Relaxed structures: MgZnTe2

In MgZnTe2, a fraction x of the Te atoms was replaced by Se. Every composition used one cell of 16 atoms with 8 of these sites, and the atoms and the lattice relaxed.

MgZnTe2 (Pm), relaxed in HSE06 (VASP):
{"group": "Pm", "cell": {"a": 7.297, "b": 8.9, "c": 7.715, "beta": 90.01}, "sites": [["Mg", "1a", 0.4974, 0, 0.4111], ["Mg", "1b", 0.9963, 0.5, 0.0828], ["Mg", "2c", 0.4975, 0.2511, 0.9102], ["Te", "1a", 0.3624, 0, 0.0763], ["Te", "1a", 0.8823, 0, 0.409], ["Te", "1b", 0.3784, 0.5, 0.0926], ["Te", "1b", 0.8656, 0.5, 0.4257], ["Te", "2c", 0.3641, 0.2573, 0.5734], ["Te", "2c", 0.88, 0.2424, 0.906], ["Zn", "1a", 0.9977, 0, 0.0777], ["Zn", "1b", 0.4982, 0.5, 0.4176], ["Zn", "2c", 0.9976, 0.2493, 0.5765]]}

Mg2Zn2Te3Se (Pm), relaxed in HSE06 (VASP):
{"group": "Pm", "cell": {"a": 7.129, "b": 8.73, "c": 7.595, "beta": 90.1}, "sites": [["Mg", "1a", 0.4891, 0, 0.3892], ["Mg", "1b", 0.9888, 0.5, 0.1052], ["Mg", "2c", 0.4889, 0.2386, 0.918], ["Se", "1a", 0.3628, 0, 0.0736], ["Se", "1b", 0.8677, 0.5, 0.4278], ["Te", "1a", 0.8824, 0, 0.4028], ["Te", "1b", 0.3801, 0.5, 0.0971], ["Te", "2c", 0.3664, 0.2557, 0.5722], ["Te", "2c", 0.8801, 0.2453, 0.9068], ["Zn", "1a", 0.0135, 0, 0.0718], ["Zn", "1b", 0.5172, 0.5, 0.4219], ["Zn", "2c", 0.9922, 0.2597, 0.5707]]}

Mg2Zn2Te3Se (Pm), relaxed in PBEsol (VASP):
{"group": "Pm", "cell": {"a": 7.08, "b": 8.665, "c": 7.545, "beta": 90.15}, "sites": [["Mg", "1a", 0.4895, 0, 0.3888], ["Mg", "1b", 0.988, 0.5, 0.1067], ["Mg", "2c", 0.4888, 0.2388, 0.9176], ["Se", "1a", 0.3599, 0, 0.0732], ["Se", "1b", 0.8665, 0.5, 0.4314], ["Te", "1a", 0.8849, 0, 0.4023], ["Te", "1b", 0.3815, 0.5, 0.1001], ["Te", "2c", 0.365, 0.2572, 0.5711], ["Te", "2c", 0.8818, 0.244, 0.9049], ["Zn", "1a", 0.0124, 0, 0.0717], ["Zn", "1b", 0.518, 0.5, 0.4234], ["Zn", "2c", 0.9925, 0.2594, 0.5702]]}

Mg2Zn2Te3Se (Pm), relaxed in r2SCAN (VASP):
{"group": "Pm", "cell": {"a": 7.12, "b": 8.703, "c": 7.577, "beta": 90.12}, "sites": [["Mg", "1a", 0.4887, 0, 0.3889], ["Mg", "1b", 0.9894, 0.5, 0.1062], ["Mg", "2c", 0.4889, 0.2385, 0.9186], ["Se", "1a", 0.3611, 0, 0.0735], ["Se", "1b", 0.8674, 0.5, 0.4291], ["Te", "1a", 0.8827, 0, 0.4015], ["Te", "1b", 0.3809, 0.5, 0.0991], ["Te", "2c", 0.3658, 0.2562, 0.5723], ["Te", "2c", 0.8804, 0.245, 0.9056], ["Zn", "1a", 0.0125, 0, 0.0704], ["Zn", "1b", 0.5183, 0.5, 0.4234], ["Zn", "2c", 0.9928, 0.259, 0.5699]]}

Mg4Zn4Te3Se5 (P1), relaxed in PBEsol (VASP):
16
Lattice="7.2439 0.0045 -0.0054 -0.0282 8.4429 -0.011 -0.0051 -0.009 6.9261" pbc="T T T"
Zn 0.597 1.046 0.11
Zn 4.223 3.076 0.118
Se 2.995 1.031 0.81
Se 6.601 3.085 0.812
Se 6.529 7.483 0.8
Te 3.046 5.31 0.949
Mg 3.068 0.939 3.389
Mg 6.688 3.284 3.369
Mg 6.462 7.281 3.375
Zn 2.919 5.389 3.582
Se 0.593 5.341 4.302
Te 0.537 1.012 4.423
Te 4.15 3.254 4.427
Se 4.134 7.327 4.428
Mg 0.413 5.284 6.869
Zn 4.193 7.478 6.889

Mg4Zn4Te3Se5 (P1), relaxed in r2SCAN (VASP):
16
Lattice="7.2821 0.0073 -0.0055 -0.025 8.4705 -0.0087 -0.0052 -0.0072 6.9467" pbc="T T T"
Zn 0.592 1.054 0.11
Zn 4.249 3.09 0.113
Se 3.009 1.04 0.825
Se 6.639 3.115 0.825
Se 6.566 7.503 0.816
Te 3.047 5.33 0.943
Mg 3.087 0.936 3.403
Mg 6.729 3.298 3.383
Mg 6.506 7.311 3.395
Zn 2.932 5.4 3.591
Se 0.59 5.356 4.32
Te 0.55 1.018 4.427
Te 4.183 3.255 4.429
Se 4.167 7.353 4.432
Mg 0.413 5.309 6.888
Zn 4.214 7.51 6.914

Mg4Zn4TeSe7 (Pm), relaxed in HSE06 (VASP):
{"group": "Pm", "cell": {"a": 6.79, "b": 8.336, "c": 7.187, "beta": 90.12}, "sites": [["Mg", "1a", 0.9975, 0, 0.0593], ["Mg", "1b", 0.5028, 0.5, 0.411], ["Mg", "2c", 0.5012, 0.2507, 0.9111], ["Se", "1a", 0.6211, 0, 0.0836], ["Se", "1b", 0.1198, 0.5, 0.4101], ["Se", "1b", 0.6331, 0.5, 0.0774], ["Se", "2c", 0.1206, 0.2621, 0.9094], ["Se", "2c", 0.6347, 0.2476, 0.5765], ["Te", "1a", 0.1353, 0, 0.4231], ["Zn", "1a", 0.5251, 0, 0.416], ["Zn", "1b", 0.9977, 0.5, 0.0825], ["Zn", "2c", 0.999, 0.2627, 0.5839]]}

Mg4Zn4TeSe7 (Pm), relaxed in PBEsol (VASP):
{"group": "Pm", "cell": {"a": 6.757, "b": 8.288, "c": 7.134, "beta": 90.16}, "sites": [["Mg", "1a", 0.9977, 0, 0.0592], ["Mg", "1b", 0.5022, 0.5, 0.4109], ["Mg", "2c", 0.5008, 0.2504, 0.9106], ["Se", "1a", 0.6199, 0, 0.0866], ["Se", "1b", 0.1176, 0.5, 0.4099], ["Se", "1b", 0.6353, 0.5, 0.0767], ["Se", "2c", 0.119, 0.2642, 0.9085], ["Se", "2c", 0.6368, 0.246, 0.5752], ["Te", "1a", 0.1369, 0, 0.426], ["Zn", "1a", 0.5247, 0, 0.4175], ["Zn", "1b", 0.9976, 0.5, 0.0829], ["Zn", "2c", 0.999, 0.2627, 0.5833]]}

Mg4Zn4TeSe7 (Pm), relaxed in r2SCAN (VASP):
{"group": "Pm", "cell": {"a": 6.782, "b": 8.306, "c": 7.159, "beta": 90.14}, "sites": [["Mg", "1a", 0.9971, 0, 0.0586], ["Mg", "1b", 0.5026, 0.5, 0.4111], ["Mg", "2c", 0.5008, 0.2506, 0.9115], ["Se", "1a", 0.6209, 0, 0.0853], ["Se", "1b", 0.1194, 0.5, 0.4096], ["Se", "1b", 0.6344, 0.5, 0.0775], ["Se", "2c", 0.1202, 0.263, 0.9086], ["Se", "2c", 0.6357, 0.2471, 0.5766], ["Te", "1a", 0.1361, 0, 0.4239], ["Zn", "1a", 0.5247, 0, 0.4174], ["Zn", "1b", 0.9977, 0.5, 0.0824], ["Zn", "2c", 0.9985, 0.2629, 0.583]]}

MgZnSe2 (Pm), relaxed in PBEsol (VASP):
{"group": "Pm", "cell": {"a": 6.679, "b": 8.191, "c": 7.096, "beta": 90.01}, "sites": [["Mg", "1a", 0.4961, 0, 0.4103], ["Mg", "1b", 0.9957, 0.5, 0.0838], ["Mg", "2c", 0.4963, 0.2514, 0.9097], ["Se", "1a", 0.3629, 0, 0.0754], ["Se", "1a", 0.8835, 0, 0.409], ["Se", "1b", 0.3796, 0.5, 0.0932], ["Se", "1b", 0.8658, 0.5, 0.4275], ["Se", "2c", 0.3642, 0.2576, 0.5726], ["Se", "2c", 0.8809, 0.2421, 0.9059], ["Zn", "1a", 0.9977, 0, 0.0775], ["Zn", "1b", 0.4981, 0.5, 0.4179], ["Zn", "2c", 0.9973, 0.2491, 0.577]]}

MgZnSe2 (Pm), relaxed in r2SCAN (VASP):
{"group": "Pm", "cell": {"a": 6.699, "b": 8.21, "c": 7.114, "beta": 90.0}, "sites": [["Mg", "1a", 0.5044, 0, 0.5893], ["Mg", "1b", 0.0032, 0.5, 0.9171], ["Mg", "2c", 0.5036, 0.2511, 0.0892], ["Se", "1a", 0.1184, 0, 0.5913], ["Se", "1a", 0.636, 0, 0.9239], ["Se", "1b", 0.1335, 0.5, 0.5751], ["Se", "1b", 0.6209, 0.5, 0.908], ["Se", "2c", 0.1203, 0.2434, 0.0937], ["Se", "2c", 0.6347, 0.2566, 0.4258], ["Zn", "1a", 0.0023, 0, 0.9236], ["Zn", "1b", 0.5023, 0.5, 0.582], ["Zn", "2c", 0.0026, 0.2492, 0.4236]]}
